Crystal record: Ag3Y6Al2In (Immm)

This crystal was built from MgY2Al (Fm-3m) by replacing 33.3% of the Al by In in an ordered pattern, then replacing Mg by Ag.

The geometry is from r2SCAN (500 eV cutoff) under symmetry constraints. Values from the hybrid HSE06, PBEsol and the machine-learned potential PET-OMat-S follow a separate relaxation.

Computing times, on virtual CPUs of a shared AMD EPYC server
Method | k-points | One run
r2SCAN | 7×7×7 | 2.1 min on 1 CPU
PBEsol | 7×7×7 | 94 s on 1 CPU
r2SCAN (second run) | 7×7×7 | 85 s on 1 CPU
HSE06 | 7×7×7 | 54 s on 16 CPUs
HSE12s | 7×7×7 | 50 s on 16 CPUs
PET-OMat-S | n/a | under 1 s on 1 CPU
One run is the wall time to compute the 12-atom cell from scratch, at fixed geometry with those k-points, plus any analysis of its bands, orbitals and charges, which differs between methods.

HSE06 tends to make a metal's bands too wide and its moments too large, so a GGA is often nearer to measurement. The density of states is a broadened average over interpolated bands, and can be 20% or more from the value at the Fermi level itself.

{"space_group": "Immm (No. 71)", "abc_angstrom": [5.182, 7.32, 15.528], "angles": [90, 90, 90], "sites": [["Ag", "2a", 0, 0, 0], ["Ag", "4i", 0, 0, 0.3331], ["In", "2d", 0, 0.5, 0], ["Al", "4j", 0.5, 0, 0.1671], ["Y", "4h", 0.5, 0.2442, 0], ["Y", "8l", 0, 0.247, 0.1688]]}

Property | r2SCAN | HSE06 | PBEsol | PET-OMat-S
Formation energy (eV/atom) | −0.444 | −0.466 | −0.403 | −0.399
Volume per atom (Å³) | 24.54 | 24.72 | 23.73 | 24.76
Bulk modulus (GPa) | n/a | n/a | 71 | 61
Density of states within 0.4 eV of E_F (states/eV per atom) | 0.63 | 0.49 | 0.81 | n/a
Shear modulus (GPa) | n/a | n/a | 31 | 28
Debye temperature from elasticity (K) | n/a | n/a | 262 | 252
Highest phonon at Γ (cm⁻¹) | 241 | n/a | 241 | 229

It has no band gap in r2SCAN, and the states at the Fermi level are mainly Y d. It has none in HSE06 or HSE12s either.

At 0 K, r2SCAN finds no imaginary vibration at the zone centre, though PET-OMat-S finds a vibration that is very soft or unstable.